Relaxed structures: In3Al2PSb4

Films of In3Al2PSb4 with (11-20) faces were cut to different thicknesses. Each has the bulk's composition, and bare surfaces. Indices refer to the conventional cell of the ordered crystal (R3m). The in-plane lattice was held at the bulk's, and all atoms relaxed.

The (11-20) surface of In3Al2PSb4 (R3m), 4.4 Å film, relaxed in r2SCAN:
20
Lattice="18.2668 0.0029 0 -1.0796 7.6111 0 0 0 15.2098" pbc="T T F"
Sb 7.763 4.911 6.052
Sb 0.226 6.261 6.05
Sb 4.343 1.715 6.239
Sb 15.068 3.079 6.253
P 12.123 0.28 6.547
In 6.826 2.555 7.292
In 17.547 3.919 7.31
In 10.194 5.627 7.283
Al 2.465 6.997 7.269
Al 14.217 0.824 7.377
Al 13.677 4.63 7.833
In 18.087 0.114 7.9
In 10.734 1.821 7.927
Al 3.005 3.191 7.941
In 6.286 6.361 7.918
P 11.584 4.086 8.663
Sb 3.804 5.521 8.971
Sb 14.528 6.885 8.957
Sb 8.302 1.105 9.157
Sb 0.766 2.455 9.159

The (11-20) surface of In3Al2PSb4 (R3m), 4.4 Å film, relaxed in PBEsol:
20
Lattice="18.174 0.0009 0 -1.0749 7.5783 0 0 0 15.2098" pbc="T T F"
Sb 7.723 4.888 6.055
Sb 0.23 6.224 6.051
Sb 4.327 1.703 6.219
Sb 14.999 3.056 6.233
P 12.062 0.277 6.53
In 6.781 2.552 7.306
In 17.454 3.899 7.323
In 10.141 5.602 7.294
Al 2.444 6.98 7.301
Al 14.147 0.822 7.396
Al 13.609 4.611 7.814
In 17.992 0.11 7.886
In 10.679 1.813 7.916
Al 2.981 3.191 7.909
In 6.244 6.341 7.904
P 11.525 4.066 8.68
Sb 3.789 5.492 8.991
Sb 14.462 6.845 8.976
Sb 8.26 1.099 9.154
Sb 0.767 2.435 9.158

The (11-20) surface of In3Al2PSb4 (R3m), 6.6 Å film, relaxed in r2SCAN:
30
Lattice="18.2668 0.0029 0 -1.0796 7.6111 0 0 0 17.4195" pbc="T T F"
Sb 7.656 5.071 6.09
Sb 0.026 6.529 6.097
Sb 4.161 1.89 6.275
Sb 14.736 3.382 6.289
P 12.008 0.37 6.479
In 6.861 2.479 6.821
In 17.442 3.956 6.83
Al 14.19 0.891 7.019
In 10.293 5.561 6.974
Al 2.48 7.004 6.96
Sb 8.36 1.024 8.71
In 11.173 1.448 8.71
Sb 0.711 2.51 8.71
Al 3.388 2.801 8.71
P 11.531 4.074 8.71
Al 13.913 4.318 8.71
Sb 3.845 5.498 8.71
In 6.72 5.852 8.71
Sb 14.518 6.983 8.71
In -0.893 7.34 8.71
Al 14.19 0.891 10.401
In 10.293 5.561 10.445
Al 2.48 7.004 10.46
In 6.861 2.479 10.599
In 17.442 3.956 10.589
P 12.008 0.37 10.94
Sb 4.161 1.89 11.145
Sb 14.736 3.382 11.131
Sb 7.656 5.071 11.329
Sb 0.026 6.529 11.323

The (11-20) surface of In3Al2PSb4 (R3m), 6.6 Å film, relaxed in PBEsol:
30
Lattice="18.174 0.0009 0 -1.0749 7.5783 0 0 0 17.4195" pbc="T T F"
Sb 7.61 5.053 6.097
Sb 0.02 6.512 6.104
Sb 4.136 1.881 6.27
Sb 14.651 3.376 6.286
P 11.935 0.379 6.474
In 6.823 2.472 6.849
In 17.343 3.949 6.858
In 10.231 5.547 6.994
Al 2.464 6.975 6.999
Al 14.116 0.894 7.053
Sb 8.328 1.006 8.71
In 11.134 1.44 8.71
Sb 0.716 2.497 8.71
Al 3.394 2.753 8.71
P 11.469 4.055 8.71
Al 13.853 4.276 8.71
Sb 3.839 5.445 8.71
In 6.698 5.805 8.71
Sb 14.459 6.933 8.71
In -0.871 7.299 8.71
Al 14.116 0.894 10.366
In 10.231 5.547 10.425
Al 2.464 6.975 10.421
In 6.823 2.472 10.571
In 17.343 3.949 10.562
P 11.935 0.379 10.946
Sb 4.136 1.881 11.15
Sb 14.651 3.376 11.134
Sb 7.61 5.053 11.322
Sb 0.02 6.512 11.316

The (11-20) surface of In3Al2PSb4 (R3m), 8.8 Å film, relaxed in r2SCAN:
40
Lattice="18.2668 0.0029 0 -1.0796 7.6111 0 0 0 19.6293" pbc="T T F"
Sb 7.722 5.045 5.977
Sb 0.01 6.519 5.978
Sb 4.171 1.904 6.253
Sb 14.752 3.366 6.27
P 11.968 0.372 6.558
In 6.833 2.56 6.936
In 17.417 4.021 6.937
Al 2.391 7.062 7.018
Al 14.133 0.93 7.136
In 10.241 5.582 7.153
In 6.583 5.978 8.417
In -1.022 7.438 8.472
Al 3.331 2.902 8.597
Al 13.891 4.384 8.606
In 11.084 1.513 8.678
Sb 3.769 5.578 8.744
Sb 8.277 1.091 8.822
Sb 0.679 2.558 8.777
P 11.53 4.108 8.803
Sb 14.441 7.032 8.792
P 12.07 0.302 10.826
Sb 14.98 3.227 10.838
Sb 7.737 4.897 10.807
Sb 4.308 1.773 10.886
Sb 0.14 6.363 10.853
Al 14.431 0.578 11.024
In 10.544 5.319 10.952
Al 2.791 6.708 11.033
In 7.123 2.172 11.212
In -0.482 3.633 11.157
In 10.78 1.777 12.476
Al 13.594 4.736 12.493
Al 2.931 3.256 12.611
In 17.957 0.216 12.692
In 6.293 6.366 12.693
P 11.428 4.177 13.071
Sb 3.631 5.71 13.376
Sb 14.212 7.171 13.359
Sb 8.262 1.239 13.653
Sb 0.549 2.714 13.652

The (11-20) surface of In3Al2PSb4 (R3m), 8.8 Å film, relaxed in PBEsol:
40
Lattice="18.174 0.0009 0 -1.0749 7.5783 0 0 0 19.6293" pbc="T T F"
Sb 7.685 5.019 5.983
Sb 0.001 6.496 5.983
Sb 4.153 1.893 6.245
Sb 14.68 3.348 6.261
P 11.894 0.377 6.567
In 6.793 2.558 6.98
In 17.322 4.016 6.98
Al 2.359 7.044 7.071
Al 14.055 0.937 7.189
In 10.177 5.566 7.189
In 6.548 5.949 8.406
In -1.013 7.407 8.47
Al 3.33 2.874 8.589
Al 13.832 4.349 8.597
In 11.029 1.508 8.69
Sb 8.235 1.081 8.849
Sb 0.684 2.547 8.795
P 11.473 4.086 8.812
Sb 3.754 5.541 8.761
Sb 14.375 6.986 8.816
P 12.01 0.297 10.818
Sb 14.913 3.196 10.814
Sb 7.697 4.87 10.78
Sb 0.147 6.336 10.834
Sb 4.291 1.752 10.868
In 10.492 5.297 10.939
Al 14.369 0.559 11.033
Al 2.793 6.663 11.04
In 7.085 2.16 11.223
In -0.475 3.617 11.16
In 10.714 1.777 12.44
Al 13.518 4.726 12.44
In 17.859 0.227 12.649
Al 2.896 3.255 12.559
In 6.256 6.347 12.649
P 11.356 4.166 13.062
Sb 3.616 5.682 13.384
Sb 14.142 7.137 13.368
Sb 8.222 1.23 13.647
Sb 0.538 2.707 13.646
